Relaxed structures: La2Ge2Te

In La2Ge2Te, every Ge atom was replaced by Si or Sn. Each began in the structure of La2Ge2Te, and the atoms and the lattice relaxed within its symmetry.

La2Ge2Te (R-3m), relaxed in HSEsol+SOC (our DFT code):
{"group": "R-3m", "cell": {"a": 4.371, "c": 24.566}, "sites": [["Ge", "6c", 0, 0, 0.1712], ["La", "6c", 0, 0, 0.4175], ["Te", "3a", 0, 0, 0]]}

La2Ge2Te (R-3m), relaxed in HSE06 (our DFT code):
{"group": "R-3m", "cell": {"a": 4.418, "c": 24.785}, "sites": [["Ge", "6c", 0, 0, 0.1714], ["La", "6c", 0, 0, 0.4176], ["Te", "3a", 0, 0, 0]]}

La2Ge2Te (R-3m), relaxed in LDA (CP2K):
{"group": "R-3m", "cell": {"a": 4.351, "c": 24.4}, "sites": [["Ge", "6c", 0, 0, 0.1717], ["La", "6c", 0, 0, 0.4171], ["Te", "3a", 0, 0, 0]]}

La2Si2Te (R-3m), relaxed in r2SCAN (our DFT code):
{"group": "R-3m", "cell": {"a": 4.246, "c": 25.534}, "sites": [["La", "6c", 0, 0, 0.4193], ["Si", "6c", 0, 0, 0.1692], ["Te", "3a", 0, 0, 0]]}

La2Si2Te (R-3m), relaxed in HSEsol+SOC (our DFT code):
{"group": "R-3m", "cell": {"a": 4.195, "c": 25.15}, "sites": [["La", "6c", 0, 0, 0.4191], ["Si", "6c", 0, 0, 0.169], ["Te", "3a", 0, 0, 0]]}

La2Si2Te (R-3m), relaxed in HSE06 (our DFT code):
{"group": "R-3m", "cell": {"a": 4.233, "c": 25.352}, "sites": [["La", "6c", 0, 0, 0.4193], ["Si", "6c", 0, 0, 0.1691], ["Te", "3a", 0, 0, 0]]}

La2Si2Te (R-3m), relaxed in LDA (CP2K):
{"group": "R-3m", "cell": {"a": 4.174, "c": 25.056}, "sites": [["La", "6c", 0, 0, 0.4187], ["Si", "6c", 0, 0, 0.169], ["Te", "3a", 0, 0, 0]]}

La2Sn2Te (R-3m), unstable to distortion according to a learned potential, relaxed in r2SCAN (our DFT code):
{"group": "R-3m", "cell": {"a": 4.805, "c": 24.367}, "sites": [["La", "6c", 0, 0, 0.412], ["Sn", "6c", 0, 0, 0.1776], ["Te", "3a", 0, 0, 0]]}

La2Sn2Te (R-3m), unstable to distortion according to a learned potential, relaxed in HSEsol+SOC (our DFT code):
{"group": "R-3m", "cell": {"a": 4.749, "c": 23.896}, "sites": [["La", "6c", 0, 0, 0.4118], ["Sn", "6c", 0, 0, 0.1766], ["Te", "3a", 0, 0, 0]]}

La2Sn2Te (R-3m), unstable to distortion according to a learned potential, relaxed in HSE06 (our DFT code):
{"group": "R-3m", "cell": {"a": 4.796, "c": 24.209}, "sites": [["La", "6c", 0, 0, 0.4122], ["Sn", "6c", 0, 0, 0.1766], ["Te", "3a", 0, 0, 0]]}

La2Si2Te (R-3m), held on the lattice of La2Ge2Te, relaxed in PBEsol (our DFT code):
{"group": "R-3m", "cell": {"a": 4.379, "c": 24.436}, "sites": [["La", "6c", 0, 0, 0.4184], ["Si", "6c", 0, 0, 0.17], ["Te", "3a", 0, 0, 0]]}

La2Si2Te (R-3m), held on the lattice of La2Ge2Te, relaxed in r2SCAN (our DFT code):
{"group": "R-3m", "cell": {"a": 4.436, "c": 24.922}, "sites": [["La", "6c", 0, 0, 0.4192], ["Si", "6c", 0, 0, 0.1702], ["Te", "3a", 0, 0, 0]]}

La2Si2Te (R-3m), held on the lattice of La2Ge2Te, relaxed in HSEsol+SOC (our DFT code):
{"group": "R-3m", "cell": {"a": 4.371, "c": 24.563}, "sites": [["La", "6c", 0, 0, 0.4186], ["Si", "6c", 0, 0, 0.1699], ["Te", "3a", 0, 0, 0]]}

La2Si2Te (R-3m), held on the lattice of La2Ge2Te, relaxed in HSE06 (our DFT code):
{"group": "R-3m", "cell": {"a": 4.418, "c": 24.781}, "sites": [["La", "6c", 0, 0, 0.4189], ["Si", "6c", 0, 0, 0.17], ["Te", "3a", 0, 0, 0]]}
